Relaxed structures: Pt3AgCu2Al2

In Pt3AgCu2Al2, every Pt atom was replaced by Ni, Rh or Ir. Each began in the structure of Pt3AgCu2Al2, and the atoms and the lattice relaxed within its symmetry.

Pt3AgCu2Al2 (Pmmm), relaxed in PBEsol (our DFT code):
{"group": "Pmmm", "cell": {"a": 3.894, "b": 3.968, "c": 7.184}, "sites": [["Ag", "1g", 0, 0.5, 0.5], ["Al", "2q", 0, 0, 0.2409], ["Cu", "2t", 0.5, 0.5, 0.2479], ["Pt", "1b", 0.5, 0, 0], ["Pt", "1d", 0.5, 0, 0.5], ["Pt", "1e", 0, 0.5, 0]]}

Pt3AgCu2Al2 (Pmmm), relaxed in r2SCAN+rVV10 (our DFT code):
{"group": "Pmmm", "cell": {"a": 3.903, "b": 3.987, "c": 7.152}, "sites": [["Ag", "1g", 0, 0.5, 0.5], ["Al", "2q", 0, 0, 0.2401], ["Cu", "2t", 0.5, 0.5, 0.2481], ["Pt", "1b", 0.5, 0, 0], ["Pt", "1d", 0.5, 0, 0.5], ["Pt", "1e", 0, 0.5, 0]]}

Pt3AgCu2Al2 (Pmmm), relaxed in HSE06 (our DFT code):
{"group": "Pmmm", "cell": {"a": 3.931, "b": 4.021, "c": 7.151}, "sites": [["Ag", "1g", 0, 0.5, 0.5], ["Al", "2q", 0, 0, 0.2382], ["Cu", "2t", 0.5, 0.5, 0.2478], ["Pt", "1b", 0.5, 0, 0], ["Pt", "1d", 0.5, 0, 0.5], ["Pt", "1e", 0, 0.5, 0]]}

Pt3AgCu2Al2 (Pmmm), relaxed in LDA (SIESTA):
{"group": "Pmmm", "cell": {"a": 3.865, "b": 3.937, "c": 7.134}, "sites": [["Ag", "1g", 0, 0.5, 0.5], ["Al", "2q", 0, 0, 0.2415], ["Cu", "2t", 0.5, 0.5, 0.2475], ["Pt", "1b", 0.5, 0, 0], ["Pt", "1d", 0.5, 0, 0.5], ["Pt", "1e", 0, 0.5, 0]]}

Ni3AgCu2Al2 (Pmmm), relaxed in PBEsol (our DFT code):
{"group": "Pmmm", "cell": {"a": 3.661, "b": 3.732, "c": 7.049}, "sites": [["Ag", "1g", 0, 0.5, 0.5], ["Al", "2q", 0, 0, 0.2321], ["Cu", "2t", 0.5, 0.5, 0.2362], ["Ni", "1b", 0.5, 0, 0], ["Ni", "1d", 0.5, 0, 0.5], ["Ni", "1e", 0, 0.5, 0]]}

Ni3AgCu2Al2 (Pmmm), relaxed in r2SCAN+rVV10 (our DFT code):
{"group": "Pmmm", "cell": {"a": 3.664, "b": 3.742, "c": 7.019}, "sites": [["Ag", "1g", 0, 0.5, 0.5], ["Al", "2q", 0, 0, 0.2313], ["Cu", "2t", 0.5, 0.5, 0.2358], ["Ni", "1b", 0.5, 0, 0], ["Ni", "1d", 0.5, 0, 0.5], ["Ni", "1e", 0, 0.5, 0]]}

Ni3AgCu2Al2 (Pmmm), relaxed in HSE06 (our DFT code):
{"group": "Pmmm", "cell": {"a": 3.697, "b": 3.8, "c": 7.006}, "sites": [["Ag", "1g", 0, 0.5, 0.5], ["Al", "2q", 0, 0, 0.2289], ["Cu", "2t", 0.5, 0.5, 0.2357], ["Ni", "1b", 0.5, 0, 0], ["Ni", "1d", 0.5, 0, 0.5], ["Ni", "1e", 0, 0.5, 0]]}

Ni3AgCu2Al2 (Pmmm), relaxed in LDA (SIESTA):
{"group": "Pmmm", "cell": {"a": 3.631, "b": 3.704, "c": 6.968}, "sites": [["Ag", "1g", 0, 0.5, 0.5], ["Al", "2q", 0, 0, 0.2309], ["Cu", "2t", 0.5, 0.5, 0.2357], ["Ni", "1b", 0.5, 0, 0], ["Ni", "1d", 0.5, 0, 0.5], ["Ni", "1e", 0, 0.5, 0]]}

Rh3AgCu2Al2 (Pmmm), relaxed in PBEsol (our DFT code):
{"group": "Pmmm", "cell": {"a": 4.144, "b": 4.231, "c": 6.031}, "sites": [["Ag", "1g", 0, 0.5, 0.5], ["Al", "2q", 0, 0, 0.2369], ["Cu", "2t", 0.5, 0.5, 0.2436], ["Rh", "1b", 0.5, 0, 0], ["Rh", "1d", 0.5, 0, 0.5], ["Rh", "1e", 0, 0.5, 0]]}

Rh3AgCu2Al2 (Pmmm), relaxed in r2SCAN+rVV10 (our DFT code):
{"group": "Pmmm", "cell": {"a": 4.145, "b": 4.239, "c": 6.029}, "sites": [["Ag", "1g", 0, 0.5, 0.5], ["Al", "2q", 0, 0, 0.2362], ["Cu", "2t", 0.5, 0.5, 0.2435], ["Rh", "1b", 0.5, 0, 0], ["Rh", "1d", 0.5, 0, 0.5], ["Rh", "1e", 0, 0.5, 0]]}

Rh3AgCu2Al2 (Pmmm), relaxed in HSE06 (our DFT code):
{"group": "Pmmm", "cell": {"a": 4.128, "b": 4.264, "c": 6.101}, "sites": [["Ag", "1g", 0, 0.5, 0.5], ["Al", "2q", 0, 0, 0.2332], ["Cu", "2t", 0.5, 0.5, 0.2434], ["Rh", "1b", 0.5, 0, 0], ["Rh", "1d", 0.5, 0, 0.5], ["Rh", "1e", 0, 0.5, 0]]}

Rh3AgCu2Al2 (Pmmm), relaxed in LDA (SIESTA):
{"group": "Pmmm", "cell": {"a": 4.113, "b": 4.196, "c": 5.988}, "sites": [["Ag", "1g", 0, 0.5, 0.5], ["Al", "2q", 0, 0, 0.2373], ["Cu", "2t", 0.5, 0.5, 0.2431], ["Rh", "1b", 0.5, 0, 0], ["Rh", "1d", 0.5, 0, 0.5], ["Rh", "1e", 0, 0.5, 0]]}

Ir3AgCu2Al2 (Pmmm), relaxed in PBEsol (our DFT code):
{"group": "Pmmm", "cell": {"a": 4.188, "b": 4.24, "c": 6.026}, "sites": [["Ag", "1g", 0, 0.5, 0.5], ["Al", "2q", 0, 0, 0.2392], ["Cu", "2t", 0.5, 0.5, 0.2457], ["Ir", "1b", 0.5, 0, 0], ["Ir", "1d", 0.5, 0, 0.5], ["Ir", "1e", 0, 0.5, 0]]}

Ir3AgCu2Al2 (Pmmm), relaxed in r2SCAN+rVV10 (our DFT code):
{"group": "Pmmm", "cell": {"a": 4.188, "b": 4.247, "c": 6.018}, "sites": [["Ag", "1g", 0, 0.5, 0.5], ["Al", "2q", 0, 0, 0.2384], ["Cu", "2t", 0.5, 0.5, 0.2459], ["Ir", "1b", 0.5, 0, 0], ["Ir", "1d", 0.5, 0, 0.5], ["Ir", "1e", 0, 0.5, 0]]}

Ir3AgCu2Al2 (Pmmm), relaxed in HSE06 (our DFT code):
{"group": "Pmmm", "cell": {"a": 4.173, "b": 4.272, "c": 6.072}, "sites": [["Ag", "1g", 0, 0.5, 0.5], ["Al", "2q", 0, 0, 0.2355], ["Cu", "2t", 0.5, 0.5, 0.2457], ["Ir", "1b", 0.5, 0, 0], ["Ir", "1d", 0.5, 0, 0.5], ["Ir", "1e", 0, 0.5, 0]]}

Ir3AgCu2Al2 (Pmmm), relaxed in LDA (SIESTA):
{"group": "Pmmm", "cell": {"a": 4.163, "b": 4.212, "c": 5.972}, "sites": [["Ag", "1g", 0, 0.5, 0.5], ["Al", "2q", 0, 0, 0.2398], ["Cu", "2t", 0.5, 0.5, 0.2456], ["Ir", "1b", 0.5, 0, 0], ["Ir", "1d", 0.5, 0, 0.5], ["Ir", "1e", 0, 0.5, 0]]}

Ni3AgCu2Al2 (Pmmm), held on the lattice of Pt3AgCu2Al2, relaxed in r2SCAN (our DFT code):
{"group": "Pmmm", "cell": {"a": 3.914, "b": 4.002, "c": 7.178}, "sites": [["Ag", "1g", 0, 0.5, 0.5], ["Al", "2q", 0, 0, 0.2266], ["Cu", "2t", 0.5, 0.5, 0.2314], ["Ni", "1b", 0.5, 0, 0], ["Ni", "1d", 0.5, 0, 0.5], ["Ni", "1e", 0, 0.5, 0]]}

Ni3AgCu2Al2 (Pmmm), held on the lattice of Pt3AgCu2Al2, relaxed in PBEsol (our DFT code):
{"group": "Pmmm", "cell": {"a": 3.894, "b": 3.968, "c": 7.184}, "sites": [["Ag", "1g", 0, 0.5, 0.5], ["Al", "2q", 0, 0, 0.2286], ["Cu", "2t", 0.5, 0.5, 0.2328], ["Ni", "1b", 0.5, 0, 0], ["Ni", "1d", 0.5, 0, 0.5], ["Ni", "1e", 0, 0.5, 0]]}

Ni3AgCu2Al2 (Pmmm), held on the lattice of Pt3AgCu2Al2, relaxed in r2SCAN+rVV10 (our DFT code):
{"group": "Pmmm", "cell": {"a": 3.903, "b": 3.987, "c": 7.152}, "sites": [["Ag", "1g", 0, 0.5, 0.5], ["Al", "2q", 0, 0, 0.2273], ["Cu", "2t", 0.5, 0.5, 0.2319], ["Ni", "1b", 0.5, 0, 0], ["Ni", "1d", 0.5, 0, 0.5], ["Ni", "1e", 0, 0.5, 0]]}

Ni3AgCu2Al2 (Pmmm), held on the lattice of Pt3AgCu2Al2, relaxed in HSE06 (our DFT code):
{"group": "Pmmm", "cell": {"a": 3.931, "b": 4.021, "c": 7.151}, "sites": [["Ag", "1g", 0, 0.5, 0.5], ["Al", "2q", 0, 0, 0.2249], ["Cu", "2t", 0.5, 0.5, 0.2329], ["Ni", "1b", 0.5, 0, 0], ["Ni", "1d", 0.5, 0, 0.5], ["Ni", "1e", 0, 0.5, 0]]}

Ni3AgCu2Al2 (Pmmm), held on the lattice of Pt3AgCu2Al2, relaxed in LDA (SIESTA):
{"group": "Pmmm", "cell": {"a": 3.865, "b": 3.937, "c": 7.134}, "sites": [["Ag", "1g", 0, 0.5, 0.5], ["Al", "2q", 0, 0, 0.2283], ["Cu", "2t", 0.5, 0.5, 0.2313], ["Ni", "1b", 0.5, 0, 0], ["Ni", "1d", 0.5, 0, 0.5], ["Ni", "1e", 0, 0.5, 0]]}
